Relaxed structures: ScIn3N4

Biaxial strain was applied to ScIn3N4 in the (0001) plane. Positive strain is tensile. The atoms and the rest of the lattice relaxed, so that the only stress is the imposed one.

ScIn3N4 (P3m1), relaxed in PBEsol (GPAW):
{"group": "P3m1", "cell": {"a": 3.529, "c": 11.176}, "sites": [["In", "1a", 0, 0, 0.2504], ["In", "1c", "2/3", "1/3", 0.5053], ["In", "1c", "2/3", "1/3", 0.9952], ["N", "1a", 0, 0, 0.0565], ["N", "1a", 0, 0, 0.5669], ["N", "1c", "2/3", "1/3", 0.3113], ["N", "1c", "2/3", "1/3", 0.8012], ["Sc", "1a", 0, 0, 0.7533]]}

ScIn3N4 (P3m1), -1.6% biaxial strain in the (0001) plane, relaxed in PBEsol (GPAW):
{"group": "P3m1", "cell": {"a": 3.472, "c": 11.35}, "sites": [["In", "1a", 0, 0, 0.2486], ["In", "1c", "2/3", "1/3", 0.5029], ["In", "1c", "2/3", "1/3", 0.9939], ["N", "1a", 0, 0, 0.0586], ["N", "1a", 0, 0, 0.5682], ["N", "1c", "2/3", "1/3", 0.3127], ["N", "1c", "2/3", "1/3", 0.8035], ["Sc", "1a", 0, 0, 0.7515]]}

ScIn3N4 (P3m1), -0.8% biaxial strain in the (0001) plane, relaxed in PBEsol (GPAW):
{"group": "P3m1", "cell": {"a": 3.501, "c": 11.264}, "sites": [["In", "1a", 0, 0, 0.2495], ["In", "1c", "2/3", "1/3", 0.5041], ["In", "1c", "2/3", "1/3", 0.9946], ["N", "1a", 0, 0, 0.0575], ["N", "1a", 0, 0, 0.5676], ["N", "1c", "2/3", "1/3", 0.312], ["N", "1c", "2/3", "1/3", 0.8024], ["Sc", "1a", 0, 0, 0.7524]]}

ScIn3N4 (P3m1), +0.8% biaxial strain in the (0001) plane, relaxed in PBEsol (GPAW):
{"group": "P3m1", "cell": {"a": 3.557, "c": 11.082}, "sites": [["In", "1a", 0, 0, 0.2513], ["In", "1c", "2/3", "1/3", 0.5066], ["In", "1c", "2/3", "1/3", 0.9958], ["N", "1a", 0, 0, 0.0553], ["N", "1a", 0, 0, 0.5663], ["N", "1c", "2/3", "1/3", 0.3105], ["N", "1c", "2/3", "1/3", 0.8], ["Sc", "1a", 0, 0, 0.7542]]}

ScIn3N4 (P3m1), +1.6% biaxial strain in the (0001) plane, relaxed in PBEsol (GPAW):
{"group": "P3m1", "cell": {"a": 3.585, "c": 10.984}, "sites": [["In", "1a", 0, 0, 0.2523], ["In", "1c", "2/3", "1/3", 0.5081], ["In", "1c", "2/3", "1/3", 0.9964], ["N", "1a", 0, 0, 0.0541], ["N", "1a", 0, 0, 0.5655], ["N", "1c", "2/3", "1/3", 0.3097], ["N", "1c", "2/3", "1/3", 0.7987], ["Sc", "1a", 0, 0, 0.7552]]}

ScIn3N4 (P3m1), +1.6% biaxial strain in the (0001) plane, other dimensions held, relaxed in PBEsol (GPAW):
{"group": "P3m1", "cell": {"a": 3.585, "c": 11.175}, "sites": [["In", "1a", 0, 0, 0.2512], ["In", "1c", "2/3", "1/3", 0.5064], ["In", "1c", "2/3", "1/3", 0.9958], ["N", "1a", 0, 0, 0.0554], ["N", "1a", 0, 0, 0.5664], ["N", "1c", "2/3", "1/3", 0.3106], ["N", "1c", "2/3", "1/3", 0.8002], ["Sc", "1a", 0, 0, 0.754]]}
